Relaxed structures: Sc4TeSe5

In Sc4TeSe5, every Sc atom was replaced by Al, Ga or In. Each began in the structure of Sc4TeSe5, and the atoms and the lattice relaxed within its symmetry.

Sc4TeSe5 (C2), relaxed in PBEsol (VASP):
{"group": "C2", "cell": {"a": 11.702, "b": 6.753, "c": 7.41, "beta": 123.21}, "sites": [["Sc", "4c", 0.0903, 0.7567, 0.2832], ["Sc", "4c", 0.1015, 0.2432, 0.7706], ["Se", "2b", 0, 0.5642, 0.5], ["Se", "4c", 0.1556, 0.9118, 0.0042], ["Se", "4c", 0.1582, 0.0958, 0.4967], ["Te", "2a", 0, 0.4207, 0]]}

Sc4TeSe5 (C2), relaxed in LDA (GPAW):
{"group": "C2", "cell": {"a": 11.557, "b": 6.671, "c": 7.328, "beta": 123.13}, "sites": [["Sc", "4c", 0.09, 0.7566, 0.2822], ["Sc", "4c", 0.1012, 0.2432, 0.7697], ["Se", "2b", 0, 0.5652, 0.5], ["Se", "4c", 0.1562, 0.9125, 0.0043], ["Se", "4c", 0.1588, 0.0954, 0.4966], ["Te", "2a", 0, 0.4195, 0]]}

Sc4TeSe5 (C2), relaxed in GAM (VASP):
{"group": "C2", "cell": {"a": 12.049, "b": 6.947, "c": 7.573, "beta": 123.36}, "sites": [["Sc", "4c", 0.0912, 0.7575, 0.2871], ["Sc", "4c", 0.1033, 0.2441, 0.7747], ["Se", "2b", 0, 0.5617, 0.5], ["Se", "4c", 0.1537, 0.9076, 0.0012], ["Se", "4c", 0.1563, 0.0968, 0.4992], ["Te", "2a", 0, 0.4264, 0]]}

Al4TeSe5 (C2), relaxed in LDA (GPAW):
{"group": "C2", "cell": {"a": 11.189, "b": 6.429, "c": 6.992, "beta": 123.88}, "sites": [["Al", "4c", 0.0968, 0.7559, 0.3042], ["Al", "4c", 0.1078, 0.2408, 0.7923], ["Se", "2b", 0, 0.5562, 0.5], ["Se", "4c", 0.1512, 0.9041, 0.0026], ["Se", "4c", 0.1513, 0.1021, 0.4963], ["Te", "2a", 0, 0.4377, 0]]}

Al4TeSe5 (C2), relaxed in r2SCAN (VASP):
{"group": "C2", "cell": {"a": 11.301, "b": 6.494, "c": 7.072, "beta": 123.78}, "sites": [["Al", "4c", 0.0961, 0.7559, 0.3037], ["Al", "4c", 0.1078, 0.2405, 0.7917], ["Se", "2b", 0, 0.5576, 0.5], ["Se", "4c", 0.1515, 0.1014, 0.4968], ["Se", "4c", 0.1518, 0.9045, 0.0017], ["Te", "2a", 0, 0.4378, 0]]}

Ga4TeSe5 (C2), relaxed in LDA (GPAW):
{"group": "C2", "cell": {"a": 11.37, "b": 6.491, "c": 7.122, "beta": 124.29}, "sites": [["Ga", "4c", 0.0983, 0.7533, 0.3181], ["Ga", "4c", 0.1141, 0.2386, 0.8062], ["Se", "2b", 0, 0.5517, 0.5], ["Se", "4c", 0.1485, 0.9042, 0.0038], ["Se", "4c", 0.1491, 0.1062, 0.4949], ["Te", "2a", 0, 0.4434, 0]]}

Ga4TeSe5 (C2), relaxed in r2SCAN (VASP):
{"group": "C2", "cell": {"a": 11.533, "b": 6.563, "c": 7.275, "beta": 124.66}, "sites": [["Ga", "4c", 0.0961, 0.7519, 0.3199], ["Ga", "4c", 0.1151, 0.2377, 0.8067], ["Se", "2b", 0, 0.5536, 0.5], ["Se", "4c", 0.1497, 0.1047, 0.495], ["Se", "4c", 0.1497, 0.9066, 0.0012], ["Te", "2a", 0, 0.4446, 0]]}

Ga4TeSe5 (C2), held on the lattice of Sc4TeSe5, relaxed in PBEsol (VASP):
{"group": "C2", "cell": {"a": 11.702, "b": 6.753, "c": 7.41, "beta": 123.21}, "sites": [["Ga", "4c", 0.095, 0.7541, 0.3217], ["Ga", "4c", 0.1174, 0.2333, 0.8095], ["Se", "2b", 0, 0.5514, 0.5], ["Se", "4c", 0.1476, 0.903, 0.9999], ["Se", "4c", 0.1482, 0.1092, 0.4944], ["Te", "2a", 0, 0.4495, 0]]}

Ga4TeSe5 (C2), held on the lattice of Sc4TeSe5, relaxed in LDA (GPAW):
{"group": "C2", "cell": {"a": 11.556, "b": 6.671, "c": 7.328, "beta": 123.13}, "sites": [["Ga", "4c", 0.0961, 0.7541, 0.3204], ["Ga", "4c", 0.1158, 0.2351, 0.8085], ["Se", "2b", 0, 0.5508, 0.5], ["Se", "4c", 0.1475, 0.9026, 0.0004], ["Se", "4c", 0.1484, 0.1087, 0.4945], ["Te", "2a", 0, 0.4483, 0]]}
